Hexagonal In3P2As from first principles

In3P2As was modelled from In3P2As (P3m1; itself made from InP by substitution) by rearranging the P and As atoms into a pattern of space group P63mc.

We optimised the atoms and lattice with plane-wave LDA in VASP, keeping the symmetry. We then ran the hybrid PBE0@PBE (GPAW) on the result. For comparison we relaxed it with the machine-learned potential MACE-MPA-0+D3(BJ).

Computing times, on virtual CPUs of a shared server
Method | k-points | One run
LDA (VASP) | 8×8×1 | not given
r2SCAN+rVV10 (VASP) | 8×8×1 | not given
PBE0@PBE (GPAW) | 4×4×1 | 73 s on 4 CPUs
MACE-MPA-0+D3(BJ) | n/a | under 1 s on 1 CPU
One run is the wall time to compute the 12-atom cell from scratch, at fixed geometry with those k-points, plus any analysis of its bands, orbitals and charges, which differs between methods.

The formation energy's elemental references include orthorhombic P.

The crystal is hexagonal (P63mc). Its primitive cell in POSCAR format:
In3P2As
1.0
4.1608 0 0
-2.0804 3.6034 0
0 0 20.5343
P As In
4 2 6
Direct
0.6667 0.3333 0.2883
0.3333 0.6667 0.1246
0.6667 0.3333 0.6246
0.3333 0.6667 0.7883
0.6667 0.3333 0.9556
0.3333 0.6667 0.4556
0.6667 0.3333 0.1648
0.3333 0.6667 0.0013
0.6667 0.3333 0.5013
0.3333 0.6667 0.3284
0.6667 0.3333 0.8284
0.3333 0.6667 0.6648

Property | Method and value
Band gap (eV) | LDA gives 0.23, PBE0@PBE gives 1.77
Formation energy (eV/atom) | LDA gives −0.200, MACE-MPA-0+D3(BJ) gives −0.178
Volume per atom (Å³) | LDA gives 25.66, MACE-MPA-0+D3(BJ) gives 26.76
Bulk modulus (GPa) | LDA gives 67, MACE-MPA-0+D3(BJ) gives 65

The LDA gap is so narrow that the bands may be crossed or inverted.

At 0 K, LDA finds no imaginary vibration at the zone centre.